Relaxed structures: TiVSiGe

In TiVSiGe, every Ti atom was replaced by Hf or Ta. Each began in the structure of TiVSiGe, and the atoms and the lattice relaxed within its symmetry.

HfVSiGe (Pmm2), held on the lattice of TiVSiGe, relaxed in PBEsol (GPAW):
{"group": "Pmm2", "cell": {"a": 2.848, "b": 8.13, "c": 4.947}, "sites": [["Ge", "2h", 0.5, 0.2694, 0.1347], ["Hf", "1a", 0, 0, 0.965], ["Hf", "1c", 0.5, 0, 0.4695], ["Si", "2g", 0, 0.2701, 0.634], ["V", "1b", 0, 0.5, 0.9616], ["V", "1d", 0.5, 0.5, 0.4725]]}
